Computed properties of GeBi2In2Te7 (P-3m1)

GeBi2In2Te7 was built from GeBi2Sb2Te7 (P-3m1; itself made from GeSb4Te7 by substitution) by replacing Sb by In.

We optimised the atoms and lattice with plane-wave rev-vdW-DF2 in VASP, keeping the symmetry.

Computing times, on virtual CPUs of a shared server
Method | k-points | One run
rev-vdW-DF2 (VASP) | 9×9×2 | 2.8 min on 12 CPUs
One run is the wall time to compute the 12-atom cell from scratch, at fixed geometry with those k-points, plus any analysis of its bands, orbitals and charges, which differs between methods.

The crystal is trigonal, P-3m1 (No. 164), with a = 4.336 Å, c = 23.548 Å. Its sites are Ge 1b (0, 0, 1/2); In 2d (1/3, 2/3, 0.3462); Te 2d (2/3, 1/3, 0.1641), 2c (0, 0, 0.2827), 2d (2/3, 1/3, 0.4305), 1a (0, 0, 0); Bi 2d (1/3, 2/3, 0.0886). In has 6 Te at 2.92 to 3.20 Å; Ge has 6 Te at 2.99 Å; Bi has 6 Te at 3.07 to 3.26 Å.

Method | Formation energy (eV/atom) | Volume per atom (Å³)
rev-vdW-DF2 | −0.206 | 31.95

It has no band gap in rev-vdW-DF2. mBJ in the program VASP has no result, as it failed a test of convergence.